Relaxed structures: NiSi

In NiSi, one Si atom in 16 was replaced by Nb or Rh. All runs used one cell of 32 atoms, in which the atoms and the lattice relaxed.

NiSi (P213), relaxed in HISS:
{"group": "P2_13", "cell": {"a": 4.436}, "sites": [["Ni", "4a", 0.1037, 0.8963, 0.3963], ["Si", "4a", 0.0972, 0.4028, 0.5972]]}

Nb substituting for Si in NiSi (P213), 1 in 16, relaxed in r2SCAN:
{"group": "R3", "cell": {"a": 12.551, "c": 8.016}, "sites": [["Nb", "3a", 0, 0, 0.907], ["Ni", "3a", 0, 0, 0.5705], ["Ni", "9b", 0.0092, 0.5065, 0.5991], ["Ni", "9b", 0.0107, 0.6397, 0.1249], ["Ni", "9b", 0.0167, 0.1379, 0.169], ["Ni", "9b", 0.0338, 0.2169, 0.4682], ["Ni", "9b", 0.1695, 0.4491, 0.4493], ["Si", "9b", 0.0019, 0.5051, 0.9017], ["Si", "9b", 0.0486, 0.8594, 0.6993], ["Si", "9b", 0.0572, 0.3593, 0.6943], ["Si", "9b", 0.1442, 0.1231, 0.3736], ["Si", "9b", 0.1599, 0.7051, 0.6949]]}

Nb substituting for Si in NiSi (P213), 1 in 16, relaxed in PBEsol:
{"group": "R3", "cell": {"a": 12.556, "c": 8.01}, "sites": [["Nb", "3a", 0, 0, 0.9079], ["Ni", "3a", 0, 0, 0.5713], ["Ni", "9b", 0.0081, 0.5061, 0.5985], ["Ni", "9b", 0.0102, 0.64, 0.1226], ["Ni", "9b", 0.0169, 0.1378, 0.1687], ["Ni", "9b", 0.0338, 0.2165, 0.4692], ["Ni", "9b", 0.1692, 0.4481, 0.4502], ["Si", "9b", 0.002, 0.5053, 0.9018], ["Si", "9b", 0.0488, 0.861, 0.7015], ["Si", "9b", 0.0567, 0.3596, 0.6949], ["Si", "9b", 0.1437, 0.1226, 0.3733], ["Si", "9b", 0.1599, 0.7049, 0.693]]}

Nb substituting for Si in NiSi (P213), 1 in 16, relaxed in HSE06:
{"group": "R3", "cell": {"a": 12.544, "c": 8.015}, "sites": [["Nb", "3a", 0, 0, 0.4092], ["Ni", "3a", 0, 0, 0.0679], ["Ni", "9b", 0.0088, 0.6403, 0.6209], ["Ni", "9b", 0.0096, 0.5065, 0.1013], ["Ni", "9b", 0.0162, 0.1404, 0.669], ["Ni", "9b", 0.0352, 0.2169, 0.9686], ["Ni", "9b", 0.1689, 0.4497, 0.9492], ["Si", "9b", 0.0006, 0.5049, 0.4025], ["Si", "9b", 0.0477, 0.8607, 0.2013], ["Si", "9b", 0.0552, 0.358, 0.193], ["Si", "9b", 0.1443, 0.1231, 0.8721], ["Si", "9b", 0.1602, 0.7046, 0.1965]]}

Nb substituting for Si in NiSi (P213), 1 in 16, relaxed in HISS:
{"group": "R3", "cell": {"a": 12.455, "c": 7.974}, "sites": [["Nb", "3a", 0, 0, 0.4086], ["Ni", "3a", 0, 0, 0.0678], ["Ni", "9b", 0.0102, 0.5069, 0.1018], ["Ni", "9b", 0.0106, 0.6395, 0.6268], ["Ni", "9b", 0.0157, 0.1406, 0.668], ["Ni", "9b", 0.0357, 0.218, 0.9667], ["Ni", "9b", 0.1699, 0.4521, 0.9478], ["Si", "9b", 0.0002, 0.5038, 0.4024], ["Si", "9b", 0.0474, 0.858, 0.1981], ["Si", "9b", 0.0551, 0.3574, 0.1914], ["Si", "9b", 0.1437, 0.1227, 0.8717], ["Si", "9b", 0.159, 0.7038, 0.1998]]}

Rh substituting for Si in NiSi (P213), 1 in 16, relaxed in r2SCAN:
{"group": "R3", "cell": {"a": 12.603, "c": 7.827}, "sites": [["Ni", "3a", 0, 0, 0.5679], ["Ni", "9b", 0.0009, 0.5007, 0.6024], ["Ni", "9b", 0.0037, 0.6356, 0.1227], ["Ni", "9b", 0.0173, 0.1417, 0.1551], ["Ni", "9b", 0.0318, 0.2129, 0.4726], ["Ni", "9b", 0.1696, 0.4459, 0.456], ["Rh", "3a", 0, 0, 0.8955], ["Si", "9b", 0.0017, 0.5081, 0.9029], ["Si", "9b", 0.0502, 0.8672, 0.712], ["Si", "9b", 0.0537, 0.356, 0.6986], ["Si", "9b", 0.1418, 0.1239, 0.3673], ["Si", "9b", 0.1615, 0.6978, 0.6892]]}

Rh substituting for Si in NiSi (P213), 1 in 16, relaxed in PBEsol:
{"group": "R3", "cell": {"a": 12.588, "c": 7.844}, "sites": [["Ni", "3a", 0, 0, 0.0688], ["Ni", "9b", 0.0005, 0.5006, 0.1024], ["Ni", "9b", 0.0035, 0.6358, 0.6219], ["Ni", "9b", 0.0175, 0.141, 0.6552], ["Ni", "9b", 0.0316, 0.2129, 0.9729], ["Ni", "9b", 0.1698, 0.4455, 0.9562], ["Rh", "3a", 0, 0, 0.3955], ["Si", "9b", 0.0018, 0.5082, 0.4029], ["Si", "9b", 0.0511, 0.8681, 0.2122], ["Si", "9b", 0.0539, 0.3564, 0.1987], ["Si", "9b", 0.1413, 0.1234, 0.8676], ["Si", "9b", 0.1615, 0.6982, 0.1885]]}

Rh substituting for Si in NiSi (P213), 1 in 16, relaxed in HSE06:
{"group": "R3", "cell": {"a": 12.589, "c": 7.833}, "sites": [["Ni", "3a", 0, 0, 0.5655], ["Ni", "9b", 0.0007, 0.635, 0.1196], ["Ni", "9b", 0.0009, 0.5006, 0.6051], ["Ni", "9b", 0.017, 0.1429, 0.1543], ["Ni", "9b", 0.0331, 0.2122, 0.4734], ["Ni", "9b", 0.1686, 0.4451, 0.4567], ["Rh", "3a", 0, 0, 0.8945], ["Si", "9b", 0.0009, 0.5083, 0.9035], ["Si", "9b", 0.0503, 0.8695, 0.7138], ["Si", "9b", 0.0524, 0.3552, 0.6982], ["Si", "9b", 0.1419, 0.1238, 0.3661], ["Si", "9b", 0.1619, 0.6977, 0.6894]]}

Rh substituting for Si in NiSi (P213), 1 in 16, relaxed in HISS:
{"group": "R3", "cell": {"a": 12.517, "c": 7.77}, "sites": [["Ni", "3a", 0, 0, 0.5653], ["Ni", "9b", 0.0009, 0.5009, 0.6047], ["Ni", "9b", 0.0018, 0.6346, 0.1216], ["Ni", "9b", 0.0168, 0.1436, 0.1539], ["Ni", "9b", 0.0335, 0.2125, 0.473], ["Ni", "9b", 0.1686, 0.4459, 0.4566], ["Rh", "3a", 0, 0, 0.895], ["Si", "9b", 0.0006, 0.5078, 0.9034], ["Si", "9b", 0.0495, 0.8683, 0.7131], ["Si", "9b", 0.0517, 0.3547, 0.6976], ["Si", "9b", 0.1417, 0.1237, 0.3657], ["Si", "9b", 0.1616, 0.6976, 0.6903]]}
